Relaxed structures: SrCa2LaRu

One point defect at a time was put into SrCa2LaRu: La-on-Ru antisite; La vacancy. The perfect cell has 30 atoms. Its lattice was held, and the atoms relaxed.

SrCa2LaRu (P4/mmm), relaxed in PBEsol:
{"group": "P4/mmm", "cell": {"a": 5.777, "c": 5.175}, "sites": [["Ca", "2e", 0, 0.5, 0.5], ["La", "1c", 0.5, 0.5, 0], ["Ru", "1d", 0.5, 0.5, 0.5], ["Sr", "1a", 0, 0, 0]]}

A neutral La-on-Ru antisite in SrCa2LaRu (P4/mmm), 30-atom cell, relaxed in r2SCAN:
{"group": "I4/mmm", "cell": {"a": 8.337, "c": 31.281}, "sites": [["Ca", "8h", 0.2345, 0.2345, 0], ["Ca", "16m", 0.2491, 0.2491, 0.1681], ["La", "2b", 0, 0, 0.5], ["La", "4e", 0, 0, 0.0835], ["La", "4e", 0, 0, 0.2456], ["La", "4e", 0, 0, 0.4065], ["Ru", "2a", 0, 0, 0], ["Ru", "4e", 0, 0, 0.1668], ["Ru", "4e", 0, 0, 0.3298], ["Sr", "4d", 0, 0.5, 0.25], ["Sr", "8g", 0, 0.5, 0.0821]]}

A neutral La-on-Ru antisite in SrCa2LaRu (P4/mmm), 30-atom cell, relaxed in PBEsol:
{"group": "I4/mmm", "cell": {"a": 8.17, "c": 31.05}, "sites": [["Ca", "8h", 0.235, 0.235, 0], ["Ca", "16m", 0.249, 0.249, 0.1681], ["La", "2b", 0, 0, 0.5], ["La", "4e", 0, 0, 0.0846], ["La", "4e", 0, 0, 0.2477], ["La", "4e", 0, 0, 0.4082], ["Ru", "2a", 0, 0, 0], ["Ru", "4e", 0, 0, 0.1653], ["Ru", "4e", 0, 0, 0.3287], ["Sr", "4d", 0, 0.5, 0.25], ["Sr", "8g", 0, 0.5, 0.0824]]}

A neutral La vacancy in SrCa2LaRu (P4/mmm), 30-atom cell, relaxed in r2SCAN:
{"group": "I4/mmm", "cell": {"a": 8.337, "c": 31.281}, "sites": [["Ca", "8f", 0.25, 0.25, 0.25], ["Ca", "16m", 0.2497, 0.2497, 0.4172], ["La", "2b", 0, 0, 0.5], ["La", "4e", 0, 0, 0.1596], ["La", "4e", 0, 0, 0.3301], ["Ru", "4e", 0, 0, 0.0872], ["Ru", "4e", 0, 0, 0.2556], ["Ru", "4e", 0, 0, 0.4213], ["Sr", "4c", 0, 0.5, 0], ["Sr", "8g", 0, 0.5, 0.1662]]}

A neutral La vacancy in SrCa2LaRu (P4/mmm), 30-atom cell, relaxed in PBEsol:
{"group": "I4/mmm", "cell": {"a": 8.17, "c": 31.05}, "sites": [["Ca", "8f", 0.25, 0.25, 0.25], ["Ca", "16m", 0.2499, 0.2499, 0.4173], ["La", "2b", 0, 0, 0.5], ["La", "4e", 0, 0, 0.1606], ["La", "4e", 0, 0, 0.331], ["Ru", "4e", 0, 0, 0.0873], ["Ru", "4e", 0, 0, 0.2553], ["Ru", "4e", 0, 0, 0.4203], ["Sr", "4c", 0, 0.5, 0], ["Sr", "8g", 0, 0.5, 0.166]]}
